Relaxed structures: NbW6

A uniaxial stress strained NbW6 along [100]. Positive strain is tensile. The atoms and the rest of the lattice relaxed, so that the only stress is the imposed one.

NbW6 (Fmmm), -1% uniaxial strain along [100], relaxed in PBEsol (VASP):
{"group": "Fmmm", "cell": {"a": 3.133, "b": 4.49, "c": 31.537}, "sites": [["Nb", "4b", 0, 0, 0.5], ["W", "8i", 0, 0, 0.0734], ["W", "8i", 0, 0, 0.2145], ["W", "8i", 0, 0, 0.3562]]}

NbW6 (Fmmm), -2% uniaxial strain along [100], relaxed in PBEsol (VASP):
{"group": "Fmmm", "cell": {"a": 3.102, "b": 4.502, "c": 31.63}, "sites": [["Nb", "4b", 0, 0, 0.5], ["W", "8i", 0, 0, 0.0734], ["W", "8i", 0, 0, 0.2146], ["W", "8i", 0, 0, 0.3562]]}

NbW6 (Fmmm), -3% uniaxial strain along [100], relaxed in PBEsol (VASP):
{"group": "Fmmm", "cell": {"a": 3.07, "b": 4.514, "c": 31.729}, "sites": [["Nb", "4b", 0, 0, 0.5], ["W", "8i", 0, 0, 0.0734], ["W", "8i", 0, 0, 0.2146], ["W", "8i", 0, 0, 0.3562]]}

NbW6 (Fmmm), -3% uniaxial strain along [100], other dimensions held, relaxed in PBEsol (VASP):
{"group": "Fmmm", "cell": {"a": 3.07, "b": 4.478, "c": 31.447}, "sites": [["Nb", "4b", 0, 0, 0.5], ["W", "8i", 0, 0, 0.0732], ["W", "8i", 0, 0, 0.2145], ["W", "8i", 0, 0, 0.3563]]}
